Relaxed structures: LiPd2Ge

In LiPd2Ge, every Pd atom was replaced by Ga or In. Each began in the structure of LiPd2Ge, and the atoms and the lattice relaxed within its symmetry.

LiPd2Ge (Fm-3m), relaxed in PBE (CP2K):
{"group": "Fm-3m", "cell": {"a": 6.11}, "sites": [["Ge", "4a", 0, 0, 0], ["Li", "4b", 0, 0, 0.5], ["Pd", "8c", 0.25, 0.25, 0.25]]}

LiGa2Ge (Fm-3m), unstable to distortion according to a learned potential, relaxed in PBEsol (our DFT code):
{"group": "Fm-3m", "cell": {"a": 6.526}, "sites": [["Ga", "8c", 0.25, 0.25, 0.25], ["Ge", "4a", 0, 0, 0], ["Li", "4b", 0, 0, 0.5]]}

LiGa2Ge (Fm-3m), unstable to distortion according to a learned potential, relaxed in PBE (CP2K):
{"group": "Fm-3m", "cell": {"a": 6.667}, "sites": [["Ga", "8c", 0.25, 0.25, 0.25], ["Ge", "4a", 0, 0, 0], ["Li", "4b", 0, 0, 0.5]]}

LiIn2Ge (Fm-3m), unstable to distortion according to a learned potential, relaxed in PBEsol (our DFT code):
{"group": "Fm-3m", "cell": {"a": 6.995}, "sites": [["Ge", "4a", 0, 0, 0], ["In", "8c", 0.25, 0.25, 0.25], ["Li", "4b", 0, 0, 0.5]]}

LiIn2Ge (Fm-3m), unstable to distortion according to a learned potential, relaxed in PBE (CP2K):
{"group": "Fm-3m", "cell": {"a": 7.14}, "sites": [["Ge", "4a", 0, 0, 0], ["In", "8c", 0.25, 0.25, 0.25], ["Li", "4b", 0, 0, 0.5]]}
